Relaxed structures: GaAl2N3

In GaAl2N3, one N atom in 24 (next to 5 Al and 1 Ga) was replaced by O or P. All runs used one cell of 48 atoms, in which the atoms and the lattice relaxed.

GaAl2N3 (P4/nmm), relaxed in r2SCAN+D3(BJ):
{"group": "P4/nmm", "origin": 2, "cell": {"a": 2.888, "c": 12.287}, "sites": [["Al", "2c", 0.25, 0.25, 0.2562], ["Al", "2c", 0.25, 0.25, 0.5808], ["Ga", "2c", 0.25, 0.25, 0.9131], ["N", "2c", 0.25, 0.25, 0.0887], ["N", "2c", 0.25, 0.25, 0.4189], ["N", "2c", 0.25, 0.25, 0.7429]]}

GaAl2N3 (P4/nmm), relaxed in HSE06:
{"group": "P4/nmm", "origin": 2, "cell": {"a": 2.893, "c": 12.311}, "sites": [["Al", "2c", 0.25, 0.25, 0.2563], ["Al", "2c", 0.25, 0.25, 0.5808], ["Ga", "2c", 0.25, 0.25, 0.9128], ["N", "2c", 0.25, 0.25, 0.0887], ["N", "2c", 0.25, 0.25, 0.4189], ["N", "2c", 0.25, 0.25, 0.7429]]}

GaAl2N3 (P4/nmm), relaxed in PBE0:
{"group": "P4/nmm", "origin": 2, "cell": {"a": 2.892, "c": 12.31}, "sites": [["Al", "2c", 0.25, 0.25, 0.2563], ["Al", "2c", 0.25, 0.25, 0.5808], ["Ga", "2c", 0.25, 0.25, 0.9129], ["N", "2c", 0.25, 0.25, 0.0887], ["N", "2c", 0.25, 0.25, 0.4189], ["N", "2c", 0.25, 0.25, 0.7429]]}

O substituting for N (next to 5 Al and 1 Ga) in GaAl2N3 (P4/nmm), 1 in 24, spin-polarized, relaxed in r2SCAN:
{"group": "I4mm", "cell": {"a": 5.787, "c": 25.113}, "sites": [["Al", "2a", 0, 0, 0.1303], ["Al", "2a", 0, 0, 0.2882], ["Al", "2a", 0, 0, 0.6301], ["Al", "2a", 0, 0, 0.7895], ["Al", "4b", 0, 0.5, 0.1299], ["Al", "4b", 0, 0.5, 0.2901], ["Al", "8c", 0.2436, 0.2436, 0.8709], ["Al", "8c", 0.2498, 0.2498, 0.7104], ["Ga", "2a", 0, 0, 0.463], ["Ga", "2a", 0, 0, 0.958], ["Ga", "4b", 0, 0.5, 0.4557], ["Ga", "8c", 0.249, 0.249, 0.0465], ["N", "2a", 0, 0, 0.0446], ["N", "2a", 0, 0, 0.2098], ["N", "2a", 0, 0, 0.5452], ["N", "2a", 0, 0, 0.7103], ["N", "2a", 0, 0, 0.8685], ["N", "4b", 0, 0.5, 0.0453], ["N", "4b", 0, 0.5, 0.2101], ["N", "4b", 0, 0.5, 0.3688], ["N", "8c", 0.2475, 0.2475, 0.4507], ["N", "8c", 0.2487, 0.2487, 0.2902], ["N", "8c", 0.2499, 0.2499, 0.6306], ["O", "2a", 0, 0, 0.3653]]}

O substituting for N (next to 5 Al and 1 Ga) in GaAl2N3 (P4/nmm), 1 in 24, spin-polarized, relaxed in PBEsol:
{"group": "I4mm", "cell": {"a": 5.798, "c": 25.1}, "sites": [["Al", "2a", 0, 0, 0.1298], ["Al", "2a", 0, 0, 0.2883], ["Al", "2a", 0, 0, 0.6296], ["Al", "2a", 0, 0, 0.7896], ["Al", "4b", 0, 0.5, 0.1295], ["Al", "4b", 0, 0.5, 0.2901], ["Al", "8c", 0.2438, 0.2438, 0.8712], ["Al", "8c", 0.2498, 0.2498, 0.7102], ["Ga", "2a", 0, 0, 0.463], ["Ga", "2a", 0, 0, 0.958], ["Ga", "4b", 0, 0.5, 0.4561], ["Ga", "8c", 0.249, 0.249, 0.046], ["N", "2a", 0, 0, 0.0446], ["N", "2a", 0, 0, 0.2096], ["N", "2a", 0, 0, 0.5453], ["N", "2a", 0, 0, 0.7102], ["N", "2a", 0, 0, 0.8689], ["N", "4b", 0, 0.5, 0.0451], ["N", "4b", 0, 0.5, 0.21], ["N", "4b", 0, 0.5, 0.3692], ["N", "8c", 0.2474, 0.2474, 0.4512], ["N", "8c", 0.2487, 0.2487, 0.2904], ["N", "8c", 0.2499, 0.2499, 0.6303], ["O", "2a", 0, 0, 0.3658]]}

O substituting for N (next to 5 Al and 1 Ga) in GaAl2N3 (P4/nmm), 1 in 24, spin-polarized, relaxed in r2SCAN+D3(BJ):
{"group": "I4mm", "cell": {"a": 5.769, "c": 24.985}, "sites": [["Al", "2a", 0, 0, 0.1301], ["Al", "2a", 0, 0, 0.2883], ["Al", "2a", 0, 0, 0.6298], ["Al", "2a", 0, 0, 0.7895], ["Al", "4b", 0, 0.5, 0.1297], ["Al", "4b", 0, 0.5, 0.2901], ["Al", "8c", 0.2437, 0.2437, 0.8711], ["Al", "8c", 0.2498, 0.2498, 0.7103], ["Ga", "2a", 0, 0, 0.4629], ["Ga", "2a", 0, 0, 0.958], ["Ga", "4b", 0, 0.5, 0.4559], ["Ga", "8c", 0.249, 0.249, 0.0462], ["N", "2a", 0, 0, 0.0445], ["N", "2a", 0, 0, 0.2097], ["N", "2a", 0, 0, 0.5453], ["N", "2a", 0, 0, 0.7103], ["N", "2a", 0, 0, 0.8687], ["N", "4b", 0, 0.5, 0.0451], ["N", "4b", 0, 0.5, 0.2101], ["N", "4b", 0, 0.5, 0.369], ["N", "8c", 0.2475, 0.2475, 0.451], ["N", "8c", 0.2487, 0.2487, 0.2903], ["N", "8c", 0.2499, 0.2499, 0.6305], ["O", "2a", 0, 0, 0.3656]]}

P substituting for N (next to 5 Al and 1 Ga) in GaAl2N3 (P4/nmm), 1 in 24, relaxed in r2SCAN:
{"group": "I4mm", "cell": {"a": 5.869, "c": 24.989}, "sites": [["Al", "2a", 0, 0, 0.1283], ["Al", "2a", 0, 0, 0.2839], ["Al", "2a", 0, 0, 0.6281], ["Al", "2a", 0, 0, 0.7854], ["Al", "4b", 0, 0.5, 0.128], ["Al", "4b", 0, 0.5, 0.2887], ["Al", "8c", 0.2332, 0.2332, 0.8702], ["Al", "8c", 0.2484, 0.2484, 0.708], ["Ga", "2a", 0, 0, 0.4653], ["Ga", "2a", 0, 0, 0.9655], ["Ga", "4b", 0, 0.5, 0.4556], ["Ga", "8c", 0.2485, 0.2485, 0.0452], ["N", "2a", 0, 0, 0.0487], ["N", "2a", 0, 0, 0.2076], ["N", "2a", 0, 0, 0.5455], ["N", "2a", 0, 0, 0.7073], ["N", "2a", 0, 0, 0.868], ["N", "4b", 0, 0.5, 0.0465], ["N", "4b", 0, 0.5, 0.2083], ["N", "4b", 0, 0.5, 0.3702], ["N", "8c", 0.2428, 0.2428, 0.959], ["N", "8c", 0.2471, 0.2471, 0.7878], ["N", "8c", 0.2491, 0.2491, 0.6288], ["P", "2a", 0, 0, 0.3757]]}

P substituting for N (next to 5 Al and 1 Ga) in GaAl2N3 (P4/nmm), 1 in 24, relaxed in PBEsol:
{"group": "I4mm", "cell": {"a": 5.878, "c": 24.994}, "sites": [["Al", "2a", 0, 0, 0.1282], ["Al", "2a", 0, 0, 0.2841], ["Al", "2a", 0, 0, 0.6279], ["Al", "2a", 0, 0, 0.7857], ["Al", "4b", 0, 0.5, 0.1278], ["Al", "4b", 0, 0.5, 0.289], ["Al", "8c", 0.2331, 0.2331, 0.8706], ["Al", "8c", 0.2484, 0.2484, 0.708], ["Ga", "2a", 0, 0, 0.4654], ["Ga", "2a", 0, 0, 0.9653], ["Ga", "4b", 0, 0.5, 0.4556], ["Ga", "8c", 0.2483, 0.2483, 0.045], ["N", "2a", 0, 0, 0.0487], ["N", "2a", 0, 0, 0.2075], ["N", "2a", 0, 0, 0.5453], ["N", "2a", 0, 0, 0.7073], ["N", "2a", 0, 0, 0.8682], ["N", "4b", 0, 0.5, 0.0461], ["N", "4b", 0, 0.5, 0.2083], ["N", "4b", 0, 0.5, 0.3703], ["N", "8c", 0.2427, 0.2427, 0.9588], ["N", "8c", 0.2473, 0.2473, 0.788], ["N", "8c", 0.2491, 0.2491, 0.6286], ["P", "2a", 0, 0, 0.376]]}

P substituting for N (next to 5 Al and 1 Ga) in GaAl2N3 (P4/nmm), 1 in 24, relaxed in r2SCAN+D3(BJ):
{"group": "I4mm", "cell": {"a": 5.848, "c": 24.879}, "sites": [["Al", "2a", 0, 0, 0.1283], ["Al", "2a", 0, 0, 0.284], ["Al", "2a", 0, 0, 0.628], ["Al", "2a", 0, 0, 0.7856], ["Al", "4b", 0, 0.5, 0.1279], ["Al", "4b", 0, 0.5, 0.2888], ["Al", "8c", 0.2333, 0.2333, 0.8704], ["Al", "8c", 0.2484, 0.2484, 0.708], ["Ga", "2a", 0, 0, 0.4652], ["Ga", "2a", 0, 0, 0.9651], ["Ga", "4b", 0, 0.5, 0.4557], ["Ga", "8c", 0.2484, 0.2484, 0.0451], ["N", "2a", 0, 0, 0.0485], ["N", "2a", 0, 0, 0.2076], ["N", "2a", 0, 0, 0.5454], ["N", "2a", 0, 0, 0.7073], ["N", "2a", 0, 0, 0.8684], ["N", "4b", 0, 0.5, 0.0463], ["N", "4b", 0, 0.5, 0.2083], ["N", "4b", 0, 0.5, 0.3703], ["N", "8c", 0.2431, 0.2431, 0.9589], ["N", "8c", 0.247, 0.247, 0.7879], ["N", "8c", 0.2492, 0.2492, 0.6287], ["P", "2a", 0, 0, 0.3755]]}

P substituting for N (next to 5 Al and 1 Ga) in GaAl2N3 (P4/nmm), 1 in 24, relaxed in HSE06:
{"group": "I4mm", "cell": {"a": 5.858, "c": 24.939}, "sites": [["Al", "2a", 0, 0, 0.1283], ["Al", "2a", 0, 0, 0.2839], ["Al", "2a", 0, 0, 0.6281], ["Al", "2a", 0, 0, 0.7854], ["Al", "4b", 0, 0.5, 0.128], ["Al", "4b", 0, 0.5, 0.2888], ["Al", "8c", 0.2331, 0.2331, 0.8702], ["Al", "8c", 0.2484, 0.2484, 0.708], ["Ga", "2a", 0, 0, 0.4654], ["Ga", "2a", 0, 0, 0.9652], ["Ga", "4b", 0, 0.5, 0.4555], ["Ga", "8c", 0.2484, 0.2484, 0.0452], ["N", "2a", 0, 0, 0.0486], ["N", "2a", 0, 0, 0.2076], ["N", "2a", 0, 0, 0.5455], ["N", "2a", 0, 0, 0.7073], ["N", "2a", 0, 0, 0.8683], ["N", "4b", 0, 0.5, 0.0465], ["N", "4b", 0, 0.5, 0.2084], ["N", "4b", 0, 0.5, 0.3703], ["N", "8c", 0.243, 0.243, 0.959], ["N", "8c", 0.2471, 0.2471, 0.7879], ["N", "8c", 0.2492, 0.2492, 0.6288], ["P", "2a", 0, 0, 0.3755]]}

P substituting for N (next to 5 Al and 1 Ga) in GaAl2N3 (P4/nmm), 1 in 24, relaxed in PBE0:
{"group": "I4mm", "cell": {"a": 5.857, "c": 24.938}, "sites": [["Al", "2a", 0, 0, 0.1283], ["Al", "2a", 0, 0, 0.2839], ["Al", "2a", 0, 0, 0.6281], ["Al", "2a", 0, 0, 0.7854], ["Al", "4b", 0, 0.5, 0.128], ["Al", "4b", 0, 0.5, 0.2888], ["Al", "8c", 0.2331, 0.2331, 0.8702], ["Al", "8c", 0.2484, 0.2484, 0.708], ["Ga", "2a", 0, 0, 0.4654], ["Ga", "2a", 0, 0, 0.9652], ["Ga", "4b", 0, 0.5, 0.4555], ["Ga", "8c", 0.2484, 0.2484, 0.0452], ["N", "2a", 0, 0, 0.0486], ["N", "2a", 0, 0, 0.2076], ["N", "2a", 0, 0, 0.5455], ["N", "2a", 0, 0, 0.7073], ["N", "2a", 0, 0, 0.8683], ["N", "4b", 0, 0.5, 0.0465], ["N", "4b", 0, 0.5, 0.2084], ["N", "4b", 0, 0.5, 0.3703], ["N", "8c", 0.243, 0.243, 0.959], ["N", "8c", 0.2471, 0.2471, 0.7879], ["N", "8c", 0.2492, 0.2492, 0.6288], ["P", "2a", 0, 0, 0.3755]]}
